PbCdSn2Se4 (C2/m)

The starting structure is that of PbSnTe2 (R-3m), with half of the Pb replaced by Cd and Te replaced by Se in one ordered arrangement.

PBEsol: plane-wave DFT (VASP), gave the structure
PET-MAD-S 1.6: machine-learned potential, relaxed for itself
r2SCAN: meta-GGA DFT (VASP), relaxed for itself
MS-PBEl: meta-GGA DFT (VASP), relaxed for itself

Computing times, on virtual CPUs of a shared Intel Xeon server
Method | k-points | One run
PBEsol (VASP) | 6×6×3 | 3.4 min on 1 CPU
r2SCAN (VASP) | 6×6×3 | 4 min on 2 CPUs
MS-PBEl (VASP) | 6×6×3 | 4.1 min on 2 CPUs
CAM-B3LYP (VASP) | 3×3×2 | 1.9 min on 16 CPUs
PET-MAD-S 1.6 | n/a | under 1 s on 1 CPU
One run is the wall time to compute the 8-atom cell from scratch, at fixed geometry with those k-points, plus any analysis of its bands, orbitals and charges, which differs between methods.

Spin-orbit coupling is left out of the properties listed below, though the crystal holds Pb. MS-PBEl is a meta-GGA “made simple”, meant for molecules on metals. MS-PBEl typically makes a semiconductor's gap 0.7 eV too narrow.

Property | PBEsol | PET-MAD-S 1.6 | r2SCAN | MS-PBEl
Band gap (eV) | 0.18 | n/a | 0.57 | 0.43
Formation energy (eV/atom) | −0.462 | −0.535 | −0.524 | −0.392
Volume per atom (Å³) | 25.96 | 26.91 | 26.98 | 27.06
Bulk modulus (GPa) | 57 | 46 | 48 | n/a
Harmonic-mean electron mass (m_e) | n/a | n/a | 0.182 | 0.175
Harmonic-mean hole mass (m_e) | n/a | n/a | 0.18 | 0.19
Shear modulus (GPa) | 24 | 21 | 23 | n/a
Debye temperature from elasticity (K) | 207 | 198 | 206 | n/a

At 0 K, PBEsol finds no imaginary vibration at the zone centre.

data_PbCdSn2Se4
_symmetry_space_group_name_H-M 'C2/m'
_symmetry_Int_Tables_number 12
_cell_length_a 13.767
_cell_length_b 4.2
_cell_length_c 7.298
_cell_angle_alpha 90
_cell_angle_beta 100.07
_cell_angle_gamma 90
loop_
_atom_site_label
_atom_site_fract_x
_atom_site_fract_y
_atom_site_fract_z
Se1 0.3732 0 0.1405
Se2 0.1179 0 0.3897
Cd1 0 0.5 0.5
Sn1 0.2513 0 0.7456
Pb1 0 0 0

Cd has 6 Se at 2.85 to 2.89 Å; Sn has 6 Se at 2.91 to 3.07 Å; Pb has 6 Se at 3.02 Å.